Crystal record: V3Tl2O8 (P4bm)

The starting structure is Materials Project mp-1208174.

Method
VASP relaxed the atoms and the lattice in PBE+U, with PBE PAW potentials (O, V_pv, Tl_d), a 520 eV cutoff, Gaussian smearing of 0.05 eV, U = 3.25 eV on V d and 3×3×4 k-points along the computed cell's own vectors. r2SCAN was run once at that geometry, with no U, from the same starting spins. The spins are collinear and spin–orbit coupling is left out, so no moment has an orbital part. An atom's moment is the part within a sphere round it, so the atoms' moments needn't add up to the cell's. In a test, such moments on V to Ni lay typically 0.2 to 0.4 μB from measured ordered moments. In a test, a search of spin orders like the one below ended with antiparallel spins for three in four known antiferromagnets, and with parallel ones for seven in eight ferromagnets.

Computing times, on virtual CPUs of a shared Intel Xeon server
Method | k-points | Work | Runs | Total CPU time
PBE+U (VASP) | 3×3×4 | 1 cell of 26 atoms, relaxed | 3 | 1.8 h
r2SCAN (VASP) | 3×3×4 | 1 cell of 26 atoms, fixed geometry | 1 | 80 min
A total includes any relaxation, mostly from another method's geometry, and further runs for band edges, spin states, other properties or references, whose cells and meshes can differ.

The PBE+U formation energy is against the pure elements, each relaxed by the same method but with no U on V. It includes the fitted corrections of Wang et al. (2021) that the Materials Project uses: −0.687 eV for each O and −1.700 eV for each V. In a test on known compounds, such values lay typically 0.05 eV per atom from measured enthalpies, and over 0.18 in one case of ten. It doesn't show whether the crystal is stable against other compounds.

Results
Property | Method and value
Net spin moment of the 26-atom cell | PBE+U gives 2.00 μB, r2SCAN gives 1.99 μB
Formation energy | PBE+U gives −2.142 eV/atom
Volume | PBE+U gives 18.00 Å³ per atom

In PBE+U the state given has parallel spins, and a gap at the computed k-points. Its spins started with sizes of 3 μB on V. The crystal was first relaxed from a start with parallel spins, and one other pattern of signs was then tried at that geometry. The first state is the one given. The other had antiparallel spins that cancel, and lay within 1 meV per atom of V of it, above or below. So small a difference leaves the true order open. The relaxation kept the symmetry of the atoms and their starting spins. Any distortions of under 0.02 Å were then averaged out.

Structure
The crystal is tetragonal, P4bm (No. 100), with a = 9.062 Å, c = 5.698 Å. These and the sites are of the conventional cell, and the computed one has 26 atoms.

Element | Site | Position | Spin moment in PBE+U (μB) | Spin moment in r2SCAN (μB)
O | 2b | 0, 1/2, 0.3984 | 0.00 | 0.00
O | 4c | 0.1368, 0.3632, 0.0009 | 0.00 | −0.01
O | 8d | 0.0871, 0.1922, 0.4075 | −0.01 | −0.01
O | 2a | 0, 0, 0.0180 | −0.11 | −0.13
V | 4c | 0.1352, 0.3648, 0.2937 | 0.05 | 0.08
V | 2a | 0, 0, 0.3057 | 1.02 | 0.96
Tl | 4c | 0.3249, 0.1751, 0.7580 | 0.00 | 0.00